Relaxed structures: PbO2

The outermost plane of O on both faces of a (010) film of PbO2 was replaced by S or Se. The film has 30 atoms in its cell. They relaxed, at the in-plane lattice that an earlier step gave it.

A (010) film of PbO2, about 15 Å thick, relaxed in PBEsol:
30
Lattice="5.4777 0 0 0 5.0666 0 0 0 26.7455" pbc="T T F"
O 0.166 1.227 6.478
O 2.573 3.839 6.478
Pb 4.108 0 7.217
Pb 1.369 2.533 7.788
O 3.046 1.352 8.431
O 5.17 3.715 8.431
O 0.345 1.326 9.452
O 2.394 3.741 9.452
Pb 4.108 2.533 10.049
Pb 1.369 0 10.796
O 3.109 1.186 11.366
O 5.107 3.881 11.366
O 0.372 1.194 12.42
O 2.367 3.872 12.42
Pb 4.108 0 12.985
Pb 1.369 2.533 13.76
O 3.11 1.339 14.326
O 5.106 3.727 14.326
O 0.371 1.347 15.379
O 2.368 3.719 15.379
Pb 4.108 2.533 15.949
Pb 1.369 0 16.696
O 3.084 1.207 17.294
O 5.133 3.859 17.294
O 0.307 1.182 18.315
O 2.432 3.885 18.315
Pb 4.108 0 18.957
Pb 1.369 2.533 19.528
O 2.905 1.306 20.268
O 5.311 3.761 20.268

A (010) film of PbO2, about 15 Å thick, relaxed in r2SCAN:
30
Lattice="5.4777 0 0 0 5.0666 0 0 0 26.7455" pbc="T T F"
O 0.174 1.228 6.492
O 2.564 3.839 6.492
Pb 4.108 0 7.177
Pb 1.369 2.533 7.801
O 3.062 1.361 8.395
O 5.154 3.705 8.395
O 0.364 1.342 9.477
O 2.375 3.724 9.477
Pb 4.108 2.533 10.028
Pb 1.369 0 10.808
O 3.127 1.172 11.337
O 5.089 3.894 11.337
O 0.389 1.179 12.446
O 2.35 3.888 12.446
Pb 4.108 0 12.971
Pb 1.369 2.533 13.775
O 3.128 1.354 14.299
O 5.088 3.712 14.299
O 0.388 1.361 15.409
O 2.351 3.706 15.409
Pb 4.108 2.533 15.937
Pb 1.369 0 16.718
O 3.103 1.191 17.269
O 5.114 3.876 17.269
O 0.324 1.172 18.35
O 2.415 3.895 18.35
Pb 4.108 0 18.945
Pb 1.369 2.533 19.569
O 2.913 1.306 20.254
O 5.303 3.761 20.254

A (010) film of PbO2, about 15 Å thick, with S for the outermost O, relaxed in PBEsol:
30
Lattice="5.4777 0 0 0 5.0666 0 0 0 26.7872" pbc="T T F"
S 0.239 1.328 5.895
S 2.5 3.739 5.895
Pb 4.108 0 7.196
Pb 1.369 2.533 7.87
O 3.089 1.327 8.472
O 5.127 3.739 8.472
O 0.355 1.324 9.438
O 2.384 3.743 9.438
Pb 4.108 2.533 10.078
Pb 1.369 0 10.818
O 3.106 1.189 11.387
O 5.11 3.877 11.387
O 0.367 1.193 12.429
O 2.372 3.874 12.429
Pb 4.108 0 13.015
Pb 1.369 2.533 13.772
O 3.106 1.34 14.358
O 5.111 3.726 14.358
O 0.367 1.344 15.4
O 2.372 3.723 15.4
Pb 4.108 2.533 15.969
Pb 1.369 0 16.709
O 3.094 1.209 17.35
O 5.122 3.857 17.35
O 0.35 1.206 18.315
O 2.389 3.861 18.315
Pb 4.108 0 18.917
Pb 1.369 2.533 19.592
S 2.978 1.206 20.892
S 5.238 3.861 20.892

A (010) film of PbO2, about 15 Å thick, with S for the outermost O, relaxed in r2SCAN:
30
Lattice="5.4777 0 0 0 5.0666 0 0 0 26.7872" pbc="T T F"
S 0.225 1.347 5.897
S 2.514 3.72 5.897
Pb 4.108 0 7.172
Pb 1.369 2.533 7.874
O 3.101 1.332 8.456
O 5.115 3.735 8.456
O 0.375 1.34 9.464
O 2.364 3.727 9.464
Pb 4.108 2.533 10.062
Pb 1.369 0 10.827
O 3.123 1.177 11.365
O 5.094 3.889 11.365
O 0.385 1.18 12.454
O 2.354 3.887 12.454
Pb 4.108 0 13.003
Pb 1.369 2.533 13.784
O 3.123 1.354 14.334
O 5.093 3.713 14.334
O 0.384 1.356 15.422
O 2.355 3.71 15.422
Pb 4.108 2.533 15.961
Pb 1.369 0 16.726
O 3.114 1.193 17.323
O 5.103 3.873 17.323
O 0.362 1.202 18.331
O 2.377 3.865 18.331
Pb 4.108 0 18.913
Pb 1.369 2.533 19.615
S 2.964 1.187 20.891
S 5.253 3.88 20.891

A (010) film of PbO2, about 15 Å thick, with Se for the outermost O, relaxed in PBEsol:
30
Lattice="5.4777 0 0 0 5.0666 0 0 0 26.7872" pbc="T T F"
Se 0.267 1.357 5.713
Se 2.472 3.71 5.713
Pb 4.108 0 7.173
Pb 1.369 2.533 7.876
O 3.099 1.33 8.454
O 5.118 3.737 8.454
O 0.355 1.321 9.424
O 2.384 3.745 9.424
Pb 4.108 2.533 10.077
Pb 1.369 0 10.819
O 3.107 1.186 11.379
O 5.109 3.881 11.379
O 0.365 1.196 12.426
O 2.374 3.87 12.426
Pb 4.108 0 13.015
Pb 1.369 2.533 13.772
O 3.104 1.337 14.362
O 5.113 3.73 14.362
O 0.368 1.347 15.408
O 2.37 3.719 15.408
Pb 4.108 2.533 15.968
Pb 1.369 0 16.71
O 3.094 1.212 17.364
O 5.123 3.854 17.364
O 0.36 1.203 18.333
O 2.379 3.863 18.333
Pb 4.108 0 18.911
Pb 1.369 2.533 19.615
Se 3.005 1.176 21.074
Se 5.211 3.89 21.074

A (010) film of PbO2, about 15 Å thick, with Se for the outermost O, relaxed in r2SCAN:
30
Lattice="5.4777 0 0 0 5.0666 0 0 0 26.7872" pbc="T T F"
Se 0.227 1.37 5.718
Se 2.512 3.697 5.718
Pb 4.108 0 7.175
Pb 1.369 2.533 7.87
O 3.104 1.334 8.448
O 5.112 3.732 8.448
O 0.371 1.336 9.442
O 2.368 3.731 9.442
Pb 4.108 2.533 10.068
Pb 1.369 0 10.823
O 3.121 1.175 11.36
O 5.095 3.892 11.36
O 0.381 1.182 12.446
O 2.358 3.884 12.446
Pb 4.108 0 13.007
Pb 1.369 2.533 13.78
O 3.12 1.351 14.341
O 5.097 3.715 14.341
O 0.382 1.358 15.427
O 2.357 3.708 15.427
Pb 4.108 2.533 15.965
Pb 1.369 0 16.719
O 3.11 1.198 17.346
O 5.107 3.869 17.346
O 0.365 1.199 18.339
O 2.374 3.867 18.339
Pb 4.108 0 18.917
Pb 1.369 2.533 19.612
Se 2.966 1.163 21.07
Se 5.251 3.903 21.07
